Relaxed structures: WAs2

One point defect at a time was put into WAs2: As vacancy (8-fold site); As vacancy (6-fold site); W vacancy. The perfect cell has 36 atoms. Its lattice was held, and the atoms relaxed.

A neutral As vacancy (8-fold site) in WAs2 (C2/m), 36-atom cell, relaxed in PBE:
35
Lattice="-0.7807 5.0257 -6.7631 -0.7807 -5.0257 -6.7631 -9.1666 0 -0.0359" pbc="T T T"
W -10.242 0 -12.226
As -9.25 -1.627 -10.432
As -4.693 0 -10.439
As -9.25 1.627 -10.432
As -6.819 -1.671 -9.984
As -6.819 1.671 -9.984
As -2.28 0 -9.909
W -6.042 -3.313 -8.145
W -1.396 -1.68 -8.119
W -6.018 0 -8.149
W -1.396 1.68 -8.119
W -6.042 3.313 -8.145
As -8.602 -3.42 -7.451
As -4.059 -1.638 -7.517
As -8.646 0 -7.53
As -4.059 1.638 -7.517
As -8.602 3.42 -7.451
As -6.643 -1.727 -6.076
As -6.643 1.727 -6.076
As -2.107 -3.342 -6.042
As -2.064 0 -6.026
As -2.107 3.342 -6.042
W -4.635 -3.282 -5.432
W -9.31 -1.686 -5.443
W -4.709 0 -5.434
W -9.31 1.686 -5.443
W -4.635 3.282 -5.432
As -3.879 -1.668 -3.608
As -8.47 0 -3.63
As -3.879 1.668 -3.608
As -1.457 -1.678 -3.156
As -6.051 0 -3.15
As -1.457 1.678 -3.156
W -0.666 0 -1.36
As -3.423 0 -0.64

A neutral As vacancy (6-fold site) in WAs2 (C2/m), 36-atom cell, relaxed in PBE:
35
Lattice="-0.7807 5.0257 -6.7631 -0.7807 -5.0257 -6.7631 -9.1666 0 -0.0359" pbc="T T T"
As -7.428 0 -12.827
W -10.05 0 -12.24
As -9.228 -1.604 -10.372
As -9.228 1.604 -10.372
As -6.675 -1.518 -9.981
As -6.675 1.518 -9.981
As -2.472 0 -9.922
W -6.041 -3.296 -8.153
W -6.041 3.296 -8.153
W -1.411 -1.655 -8.102
W -1.411 1.655 -8.102
W -6.113 0 -7.963
As -8.656 -3.333 -7.542
As -4.084 -1.623 -7.526
As -8.668 0 -7.52
As -4.084 1.623 -7.526
As -8.656 3.333 -7.542
As -2.089 -3.366 -6.023
As -6.67 -1.688 -6.03
As -2.065 0 -6.004
As -6.67 1.688 -6.03
As -2.089 3.366 -6.023
W -4.737 -3.339 -5.538
W -4.737 3.339 -5.538
W -9.311 -1.699 -5.421
W -4.664 0 -5.422
W -9.311 1.699 -5.421
As -3.892 -1.764 -3.641
As -8.469 0 -3.624
As -3.892 1.764 -3.641
As -6.03 0 -3.165
As -1.455 -1.712 -3.15
As -1.455 1.712 -3.15
W -0.659 0 -1.348
As -3.312 0 -0.745

A neutral W vacancy in WAs2 (C2/m), 36-atom cell, relaxed in PBE:
35
Lattice="-0.7807 5.0257 -6.7631 -0.7807 -5.0257 -6.7631 -9.1666 0 -0.0359" pbc="T T T"
As -7.451 0 -12.793
As -9.319 -1.532 -10.493
As -9.319 1.532 -10.493
As -4.715 0 -10.353
As -2.266 0 -9.989
As -6.885 -1.702 -9.936
As -6.885 1.702 -9.936
W -5.988 -3.353 -8.121
W -1.433 -1.651 -8.131
W -6.037 0 -8.136
W -1.433 1.651 -8.131
W -5.988 3.353 -8.121
As -8.648 0 -7.571
As -8.668 -3.306 -7.498
As -4.056 -1.69 -7.494
As -4.056 1.69 -7.494
As -8.668 3.306 -7.498
As -2.037 -3.33 -6.083
As -2.037 3.33 -6.083
As -6.652 -1.673 -6.04
As -2.088 0 -6.039
As -6.652 1.673 -6.04
W -9.304 -1.615 -5.463
W -9.304 1.615 -5.463
W -4.709 -3.333 -5.435
W -4.719 0 -5.423
W -4.709 3.333 -5.435
As -3.874 -1.687 -3.603
As -8.445 0 -3.587
As -3.874 1.687 -3.603
As -1.42 -1.673 -3.15
As -6.026 0 -3.166
As -1.42 1.673 -3.15
W -0.634 0 -1.261
As -3.284 0 -0.699
